Relaxed structures: YRh4B4

In YRh4B4, one B atom in 16 was replaced by N or Al. All runs used one cell of 36 atoms, in which the atoms and the lattice relaxed.

N substituting for B in YRh4B4 (P42/nmc), 1 in 16, relaxed in r2SCAN:
36
Lattice="5.3048 5.374 -0.0222 5.3048 -5.374 0.0222 -5.3048 0.0309 -7.3923" pbc="T T T"
Y 2.652 -2.611 -7.33
Rh -0.009 -4.038 -6.285
Rh -0.025 -1.336 -6.326
B -3.572 0.026 -6.252
B -1.733 0.026 -6.252
B 1.738 -0.03 -6.303
B 3.566 -0.03 -6.303
Rh 0.009 1.336 -6.307
Rh 0.025 4.038 -6.349
Rh 2.652 1.415 -4.929
Rh 2.652 -3.985 -4.769
B 0.921 -2.643 -4.792
B 4.384 -2.643 -4.792
B 0.896 2.717 -4.802
B 4.409 2.717 -4.802
Rh 2.652 4.059 -4.79
Rh 2.652 -1.291 -4.716
Y 0.093 -0.038 -3.662
Y 5.211 -0.038 -3.662
N 2.652 -0.306 -2.663
B 2.652 -4.578 -2.606
Rh 1.273 -2.984 -2.645
Rh 4.032 -2.984 -2.645
B 2.652 1.09 -2.635
Rh 1.32 2.767 -2.619
Rh 3.985 2.767 -2.619
B 2.652 4.415 -2.564
B 5.199 -1.764 -1.15
B 5.411 3.61 -1.172
B 5.301 -3.604 -1.059
Rh 6.604 -0.045 -1.061
Rh 9.31 -0.045 -1.061
B 5.308 1.77 -1.082
Rh 1.343 0.053 -0.981
Rh 3.961 0.053 -0.981
Y 2.652 -2.682 -0.072

N substituting for B in YRh4B4 (P42/nmc), 1 in 16, relaxed in PBEsol:
36
Lattice="5.2863 5.3326 -0.0218 5.2863 -5.3326 0.0218 -5.2863 0.0304 -7.3402" pbc="T T T"
Y 2.643 -2.593 -7.276
Rh -0.015 -4.008 -6.251
Rh -0.033 -1.331 -6.293
Rh 0.015 1.325 -6.273
Rh 0.033 4.001 -6.315
B 1.736 -0.056 -6.232
B 3.55 -0.056 -6.232
B -3.556 0.03 -6.215
B -1.73 0.03 -6.215
Rh 2.643 1.391 -4.863
B 0.921 -2.622 -4.775
B 4.365 -2.622 -4.775
B 0.89 2.694 -4.77
B 4.396 2.694 -4.77
Rh 2.643 4.023 -4.757
Rh 2.643 -3.957 -4.732
Rh 2.643 -1.275 -4.6
Y 0.045 -0.019 -3.65
Y 5.242 -0.019 -3.65
B 2.643 -4.518 -2.576
Rh 1.278 -2.915 -2.629
Rh 4.008 -2.915 -2.629
N 2.643 -0.348 -2.631
B 2.643 1.063 -2.612
Rh 1.318 2.739 -2.605
Rh 3.969 2.739 -2.605
B 2.643 4.392 -2.558
B 5.378 3.583 -1.163
B 5.289 -3.58 -1.063
B 5.195 -1.749 -1.141
Rh 6.586 -0.035 -1.052
Rh 9.273 -0.035 -1.052
B 5.284 1.752 -1.084
Rh 1.338 0.044 -0.997
Rh 3.948 0.044 -0.997
Y 2.643 -2.674 -0.063

N substituting for B in YRh4B4 (P42/nmc), 1 in 16, relaxed in HSE06:
36
Lattice="5.2822 5.3527 -0.0251 5.2822 -5.3527 0.0251 -5.2822 0.035 -7.3612" pbc="T T T"
Y 2.641 -2.602 -7.293
Rh -0.006 -4.022 -6.251
Rh -0.031 -1.328 -6.293
B 1.714 -0.024 -6.285
B 3.568 -0.024 -6.285
Rh 0.006 1.331 -6.276
Rh 0.031 4.025 -6.318
B -3.568 0.031 -6.22
B -1.714 0.031 -6.22
Rh 2.641 1.415 -4.927
B 0.926 -2.623 -4.767
B 4.356 -2.623 -4.767
B 0.901 2.705 -4.778
B 4.381 2.705 -4.778
Rh 2.641 4.048 -4.78
Rh 2.641 -3.961 -4.74
Rh 2.641 -1.268 -4.748
Y 0.102 -0.043 -3.645
Y 5.18 -0.043 -3.645
B 2.641 -4.547 -2.584
Rh 1.254 -2.982 -2.624
Rh 4.029 -2.982 -2.624
N 2.641 -0.31 -2.63
B 2.641 1.082 -2.629
Rh 1.321 2.761 -2.595
Rh 3.961 2.761 -2.595
B 2.641 4.394 -2.55
B 5.39 3.605 -1.175
B 5.282 -3.601 -1.059
B 5.174 -1.747 -1.15
Rh 6.571 -0.045 -1.061
Rh 9.275 -0.045 -1.061
B 5.283 1.752 -1.084
Rh 1.34 0.059 -0.983
Rh 3.942 0.059 -0.983
Y 2.641 -2.668 -0.08

Al substituting for B in YRh4B4 (P42/nmc), 1 in 16, relaxed in r2SCAN:
36
Lattice="5.326 5.3875 0.0756 5.326 -5.3875 -0.0756 -5.326 -0.1054 -7.4544" pbc="T T T"
Y 2.663 -2.716 -7.486
Y 2.663 2.546 -7.388
Rh -0.039 -4.154 -6.393
Rh -0.005 -1.455 -6.422
B -3.588 -0.1 -6.34
B -1.738 -0.1 -6.34
B 1.761 -0.063 -6.337
B 3.565 -0.063 -6.337
Rh 0.039 1.234 -6.318
Rh 0.005 3.932 -6.346
Rh 2.663 -1.501 -4.963
Rh 2.663 -4.157 -4.916
B 0.898 -2.801 -4.921
B 4.428 -2.801 -4.921
B 0.919 2.593 -4.783
B 4.407 2.593 -4.783
Rh 2.663 3.913 -4.799
Rh 2.663 1.231 -4.685
Y -0.05 -0.139 -3.781
Y 5.376 -0.139 -3.781
Rh 1.291 -3.002 -2.771
Rh 4.035 -3.002 -2.771
B 2.663 -4.622 -2.7
Al 2.663 -1.021 -2.608
Rh 1.324 2.727 -2.573
Rh 4.002 2.727 -2.573
B 2.663 4.391 -2.511
B 2.663 1.122 -2.391
B 5.116 -1.674 -1.262
B 5.536 3.714 -1.186
B 5.249 -3.487 -1.084
Rh 6.63 -0.031 -1.096
Rh 9.348 -0.031 -1.096
Rh 1.302 0.215 -0.983
Rh 4.024 0.215 -0.983
B 5.403 1.901 -1.008

Al substituting for B in YRh4B4 (P42/nmc), 1 in 16, relaxed in PBEsol:
36
Lattice="5.3011 5.3608 0.072 5.3011 -5.3608 -0.072 -5.3011 -0.1006 -7.4061" pbc="T T T"
Y 2.651 -2.7 -7.439
Y 2.651 2.537 -7.344
Rh -0.006 -1.449 -6.393
Rh -0.035 -4.132 -6.349
B -3.571 -0.102 -6.292
B -1.73 -0.102 -6.292
B 1.75 -0.061 -6.298
B 3.551 -0.061 -6.298
Rh 0.035 1.229 -6.277
Rh 0.006 3.912 -6.321
Rh 2.651 -4.134 -4.873
B 0.897 -2.782 -4.89
B 4.405 -2.782 -4.89
Rh 2.651 -1.491 -4.934
B 0.914 2.583 -4.754
B 4.387 2.583 -4.754
Rh 2.651 3.898 -4.755
Rh 2.651 1.225 -4.658
Y -0.046 -0.135 -3.753
Y 5.347 -0.135 -3.753
Rh 1.283 -2.988 -2.753
Rh 4.018 -2.988 -2.753
B 2.651 -4.597 -2.681
Al 2.651 -1.015 -2.589
Rh 1.315 2.712 -2.561
Rh 3.987 2.712 -2.561
B 2.651 4.367 -2.5
B 2.651 1.117 -2.379
B 5.085 -1.657 -1.261
B 5.517 3.704 -1.189
B 5.222 -3.464 -1.064
Rh 6.6 -0.027 -1.084
Rh 9.303 -0.027 -1.084
Rh 1.296 0.223 -0.974
Rh 4.005 0.223 -0.974
B 5.38 1.896 -0.992

Al substituting for B in YRh4B4 (P42/nmc), 1 in 16, relaxed in HSE06:
36
Lattice="5.3001 5.3674 0.0739 5.3001 -5.3674 -0.0739 -5.3001 -0.1031 -7.4202" pbc="T T T"
Y 2.65 -2.709 -7.445
Y 2.65 2.534 -7.359
Rh -0.037 -4.136 -6.352
Rh -0.007 -1.45 -6.378
B -3.583 -0.095 -6.318
B -1.717 -0.095 -6.318
B 1.741 -0.059 -6.31
B 3.559 -0.059 -6.31
Rh 0.037 1.231 -6.278
Rh 0.007 3.918 -6.304
Rh 2.65 -4.137 -4.896
B 0.908 -2.781 -4.897
B 4.392 -2.781 -4.897
Rh 2.65 -1.483 -4.946
B 0.924 2.584 -4.758
B 4.376 2.584 -4.758
Rh 2.65 3.9 -4.79
Rh 2.65 1.239 -4.691
Y -0.047 -0.139 -3.761
Y 5.347 -0.139 -3.761
Rh 1.278 -2.999 -2.755
Rh 4.022 -2.999 -2.755
B 2.65 -4.593 -2.671
Al 2.65 -1.031 -2.588
Rh 1.324 2.717 -2.558
Rh 3.976 2.717 -2.558
B 2.65 4.366 -2.488
B 2.65 1.123 -2.379
B 5.076 -1.661 -1.261
B 5.524 3.706 -1.187
B 5.221 -3.483 -1.082
Rh 6.597 -0.04 -1.096
Rh 9.303 -0.04 -1.096
Rh 1.296 0.223 -0.988
Rh 4.004 0.223 -0.988
B 5.379 1.884 -1.008
